Relaxed structures: WCr3

The outermost plane of Cr on both faces of a (110) film of WCr3 was replaced by Fe or Mo. The film has 16 atoms in its cell. They relaxed, at the in-plane lattice that an earlier step gave it.

A (110) film of WCr3, about 8 Å thick, relaxed in PBEsol (our DFT code):
16
Lattice="4.1204 0 0 0 5.8272 0 0 0 19.1807" pbc="T T F"
W 2.06 2.914 6.474
Cr 2.06 0 6.632
Cr 0 1.442 6.596
Cr 0 4.385 6.596
Cr 2.06 1.469 8.536
Cr 0 2.914 8.5
Cr 2.06 4.358 8.536
W 0 0 8.591
Cr 0 1.445 10.645
W 2.06 2.914 10.59
Cr 0 4.382 10.645
Cr 2.06 0 10.681
Cr 0 2.914 12.548
Cr 2.06 1.471 12.585
Cr 2.06 4.356 12.585
W 0 0 12.707

A (110) film of WCr3, about 8 Å thick, relaxed in r2SCAN (VASP):
16
Lattice="4.1204 0 0 0 5.8272 0 0 0 19.1807" pbc="T T F"
W 2.06 2.914 6.443
Cr 2.06 0 6.626
Cr 0 1.437 6.571
Cr 0 4.39 6.571
Cr 2.06 1.472 8.523
Cr 0 2.914 8.475
Cr 2.06 4.355 8.523
W 0 0 8.59
W 2.06 2.914 10.59
Cr 2.06 0 10.706
Cr 0 1.441 10.657
Cr 0 4.386 10.657
Cr 2.06 1.477 12.609
Cr 0 2.914 12.554
Cr 2.06 4.351 12.609
W 0 0 12.738

A (110) film of WCr3, about 8 Å thick, with Fe for the outermost Cr, spin-polarized, relaxed in PBEsol (our DFT code):
16
Lattice="4.1204 0 0 0 5.8272 0 0 0 19.2323" pbc="T T F"
Fe 2.06 0 6.575
Fe 0 1.503 6.639
W 2.06 2.914 6.557
Fe 0 4.324 6.639
W 0 0 8.555
Cr 2.06 1.495 8.581
Cr 0 2.914 8.598
Cr 2.06 4.332 8.581
Cr 2.06 0 10.635
Cr 0 1.419 10.651
W 2.06 2.914 10.677
Cr 0 4.408 10.651
Fe 2.06 1.41 12.593
Fe 2.06 4.417 12.593
W 0 0 12.676
Fe 0 2.914 12.657

A (110) film of WCr3, about 8 Å thick, with Fe for the outermost Cr, spin-polarized, relaxed in r2SCAN (VASP) (doubtful):
16
Lattice="4.1204 0 0 0 5.8272 0 0 0 19.2323" pbc="T T F"
Fe 2.06 0 6.395
Fe 0 1.455 6.392
Fe 0 4.372 6.392
W 2.06 2.914 6.53
W 0 0 8.459
Cr 2.06 1.486 8.56
Cr 0 2.914 8.574
Cr 2.06 4.341 8.56
Cr 2.06 0 10.658
Cr 0 1.428 10.672
Cr 0 4.399 10.672
W 2.06 2.914 10.774
W 0 0 12.703
Fe 2.06 1.458 12.84
Fe 0 2.914 12.837
Fe 2.06 4.369 12.84

A (110) film of WCr3, about 8 Å thick, with Mo for the outermost Cr, relaxed in PBEsol (our DFT code):
16
Lattice="4.1204 0 0 0 5.8272 0 0 0 19.2323" pbc="T T F"
Mo 2.06 0 6.434
Mo 0 1.468 6.373
Mo 0 4.359 6.373
W 2.06 2.914 6.515
W 0 0 8.586
Cr 2.06 1.472 8.593
Cr 0 2.914 8.593
Cr 2.06 4.355 8.593
Cr 2.06 0 10.639
Cr 0 1.441 10.639
W 2.06 2.914 10.646
Cr 0 4.386 10.639
W 0 0 12.717
Mo 0 2.914 12.799
Mo 2.06 1.446 12.859
Mo 2.06 4.381 12.859

A (110) film of WCr3, about 8 Å thick, with Mo for the outermost Cr, relaxed in r2SCAN (VASP):
16
Lattice="4.1204 0 0 0 5.8272 0 0 0 19.2323" pbc="T T F"
Mo 0 1.468 6.335
Mo 0 4.359 6.335
Mo 2.06 0 6.399
W 2.06 2.914 6.488
W 0 0 8.578
Cr 2.06 1.475 8.585
Cr 0 2.914 8.592
Cr 2.06 4.352 8.585
Cr 2.06 0 10.641
Cr 0 1.438 10.648
Cr 0 4.389 10.648
W 2.06 2.914 10.655
W 0 0 12.744
Mo 0 2.914 12.833
Mo 2.06 1.446 12.897
Mo 2.06 4.381 12.897
